Relaxed structures: Si3N4

One point defect at a time was put into Si3N4: N vacancy (site 1 of 4); N vacancy (site 2 of 4); Si vacancy (site 1 of 2). The perfect cell has 28 atoms. Its lattice was held, and the atoms relaxed.

A neutral N vacancy (site 1 of 4) in Si3N4 (P31c), 28-atom cell, spin-polarized, relaxed in PBEsol (GPAW):
27
Lattice="0 0 5.6509 7.7955 0 0 -3.8977 6.7511 0" pbc="T T T"
N 0.003 4.449 0.888
Si -1.619 3.854 1.104
Si 0.255 6.166 1.101
N 6.406 2.134 1.274
Si 1.31 3.334 1.267
N -1.406 6.713 1.312
N 2.619 4.58 1.38
Si -0.312 1.746 2.602
N -2.233 4.444 2.64
N 1.047 6.455 2.639
N 0.008 0.027 2.735
Si -2.257 6.182 2.744
Si 2.582 5.629 2.778
N 3.94 2.256 3.658
Si 4.126 0.552 3.918
Si 5.281 3.32 3.93
Si 2.355 2.929 3.978
N 2.463 0.051 4.131
N -1.183 2.17 4.083
N 2.691 4.638 4.191
N 4.953 0.25 5.43
Si 6.468 1.136 5.512
N 1.738 2.32 5.542
N 5.071 4.167 5.459
N -0.004 0.011 5.6
Si 1.642 0.581 5.583
Si 3.56 5.043 5.633

A neutral N vacancy (site 2 of 4) in Si3N4 (P31c), 28-atom cell, spin-polarized, relaxed in PBEsol (GPAW):
{"group": "P3", "cell": {"a": 7.795, "c": 5.651}, "sites": [["N", "1a", 0, 0, 0.5118], ["N", "1b", "1/3", "2/3", 0.3633], ["N", "1c", "2/3", "1/3", 0.8628], ["N", "3d", 0.0047, 0.3139, 0.2643], ["N", "3d", 0.0493, 0.6527, 0.0296], ["N", "3d", 0.3141, 0.0049, 0.7657], ["N", "3d", 0.3946, 0.3486, 0.5303], ["Si", "3d", 0.083, 0.5666, 0.3028], ["Si", "3d", 0.0864, 0.2426, 0.0111], ["Si", "3d", 0.2553, 0.0906, 0.5109], ["Si", "3d", 0.5156, 0.4338, 0.805]]}
